Relaxed structures: HfZr2S6

Films of HfZr2S6 with (11-20) faces were cut to different thicknesses. Each has the bulk's composition, and bare surfaces. The in-plane lattice was held at the bulk's, and all atoms relaxed.

The (11-20) surface of HfZr2S6 (P-3m1), 4.7 Å film, relaxed in LDA (VASP):
18
Lattice="8.6026 0 0 0 8.0737 0 0 0 15.3312" pbc="T T F"
S 3.397 1.2 6.296
S 8.102 1.499 6.285
S 6.298 3.917 6.296
S 2.305 4.156 6.296
S 0.5 6.575 6.285
S 5.205 6.874 6.296
Zr 5.749 1.365 7.102
Hf 0 4.037 7.141
Zr 2.853 6.708 7.102
Hf 0 0 8.19
Zr 2.853 2.671 8.229
Zr 5.749 5.402 8.229
S 2.305 0.12 9.035
S 0.5 2.538 9.047
S 5.205 2.837 9.035
S 3.397 5.237 9.035
S 8.102 5.536 9.047
S 6.298 7.954 9.035

The (11-20) surface of HfZr2S6 (P-3m1), 7.0 Å film, relaxed in LDA (VASP):
27
Lattice="8.6026 0 0 0 8.0737 0 0 0 17.6625" pbc="T T F"
S 6.526 3.91 5.582
S 2.077 4.164 5.582
S 3.58 1.496 6.483
S 5.022 6.578 6.483
S 8.363 1.418 6.566
S 0.24 6.656 6.566
Zr 5.976 1.853 6.698
Zr 2.627 6.221 6.698
Hf 0 4.037 6.8
Hf 0 0 8.831
S 6.099 0.306 8.831
Zr 3.268 2.16 8.831
S 0.836 2.662 8.831
S 5.652 3.233 8.831
S 2.951 4.84 8.831
S 7.766 5.412 8.831
Zr 5.334 5.913 8.831
S 2.503 7.768 8.831
Hf 0 4.037 10.862
Zr 5.976 1.853 10.965
Zr 2.627 6.221 10.965
S 8.363 1.418 11.097
S 0.24 6.656 11.097
S 3.58 1.496 11.179
S 5.022 6.578 11.179
S 6.526 3.91 12.081
S 2.077 4.164 12.081

The (11-20) surface of HfZr2S6 (P-3m1), 9.3 Å film, relaxed in LDA (VASP):
36
Lattice="8.6026 0 0 0 8.0737 0 0 0 19.9937" pbc="T T F"
S 7.904 1.548 5.708
S 0.698 6.525 5.708
S 6.142 4.008 6.296
S 2.461 4.065 6.296
S 3.248 1.155 6.366
S 5.354 6.919 6.366
Hf 0 4.037 6.616
Zr 5.658 1.473 6.901
Zr 2.944 6.6 6.901
Hf 0 0 7.559
Zr 2.703 2.672 8.406
Zr 5.899 5.402 8.406
S 0.261 2.467 8.504
S 8.342 5.607 8.504
S 6.521 0.064 8.861
S 5.201 2.803 8.911
S 3.402 5.271 8.911
S 2.082 8.009 8.861
S 3.402 1.234 11.082
S 2.082 3.973 11.133
S 6.521 4.101 11.133
S 5.201 6.839 11.082
S 8.342 1.57 11.49
S 0.261 6.504 11.49
Zr 5.899 1.365 11.587
Zr 2.703 6.709 11.587
Hf 0 4.037 12.435
Zr 2.944 2.563 13.093
Zr 5.658 5.51 13.093
Hf 0 0 13.377
S 5.354 2.882 13.628
S 3.248 5.192 13.628
S 2.461 0.028 13.697
S 6.142 8.045 13.697
S 0.698 2.489 14.285
S 7.904 5.585 14.285
